Relaxed structures: Mn2Au3Al

One point defect at a time was put into Mn2Au3Al: Al vacancy; Au vacancy (next to 5 Au and 5 Mn). The perfect cell has 24 atoms. Its lattice was held, and the atoms relaxed.

A neutral Al vacancy in Mn2Au3Al (P4mm), 24-atom cell, spin-polarized, relaxed in r2SCAN:
{"group": "I4mm", "cell": {"a": 6.87, "c": 16.798}, "sites": [["Al", "2a", 0, 0, 0.8366], ["Al", "4b", 0, 0.5, 0.3401], ["Au", "2a", 0, 0, 0.1713], ["Au", "2a", 0, 0, 0.6844], ["Au", "4b", 0, 0.5, 0.1794], ["Au", "8c", 0.2428, 0.2428, 0.5811], ["Au", "8c", 0.2475, 0.2475, 0.9103], ["Mn", "2a", 0, 0, 0.0062], ["Mn", "2a", 0, 0, 0.495], ["Mn", "4b", 0, 0.5, 0.0058], ["Mn", "8c", 0.2371, 0.2371, 0.2486]]}

A neutral Al vacancy in Mn2Au3Al (P4mm), 24-atom cell, spin-polarized, relaxed in PBEsol:
{"group": "I4mm", "cell": {"a": 6.718, "c": 16.75}, "sites": [["Al", "2a", 0, 0, 0.8361], ["Al", "4b", 0, 0.5, 0.338], ["Au", "2a", 0, 0, 0.1719], ["Au", "2a", 0, 0, 0.6816], ["Au", "4b", 0, 0.5, 0.1777], ["Au", "8c", 0.2438, 0.2438, 0.4109], ["Au", "8c", 0.2461, 0.2461, 0.5815], ["Mn", "2a", 0, 0, 0.0029], ["Mn", "2a", 0, 0, 0.5009], ["Mn", "4b", 0, 0.5, 0.0044], ["Mn", "8c", 0.239, 0.239, 0.2502]]}

A neutral Au vacancy (next to 5 Au and 5 Mn) in Mn2Au3Al (P4mm), 24-atom cell, spin-polarized, relaxed in r2SCAN:
{"group": "I4mm", "cell": {"a": 6.87, "c": 16.798}, "sites": [["Al", "8c", 0.2492, 0.2492, 0.0878], ["Au", "2a", 0, 0, 0.1621], ["Au", "2a", 0, 0, 0.6589], ["Au", "2a", 0, 0, 0.828], ["Au", "4b", 0, 0.5, 0.1603], ["Au", "4b", 0, 0.5, 0.3321], ["Au", "8c", 0.2457, 0.2457, 0.4262], ["Mn", "2a", 0, 0, 0.4954], ["Mn", "2a", 0, 0, 0.9945], ["Mn", "4b", 0, 0.5, 0.497], ["Mn", "8c", 0.2396, 0.2396, 0.2582]]}

A neutral Au vacancy (next to 5 Au and 5 Mn) in Mn2Au3Al (P4mm), 24-atom cell, spin-polarized, relaxed in PBEsol:
{"group": "I4mm", "cell": {"a": 6.718, "c": 16.75}, "sites": [["Al", "8c", 0.2483, 0.2483, 0.0847], ["Au", "2a", 0, 0, 0.164], ["Au", "2a", 0, 0, 0.6633], ["Au", "2a", 0, 0, 0.8315], ["Au", "4b", 0, 0.5, 0.1621], ["Au", "4b", 0, 0.5, 0.3325], ["Au", "8c", 0.2401, 0.2401, 0.4239], ["Mn", "2a", 0, 0, 0.5019], ["Mn", "2a", 0, 0, 0.9951], ["Mn", "4b", 0, 0.5, 0.4987], ["Mn", "8c", 0.2413, 0.2413, 0.2575]]}
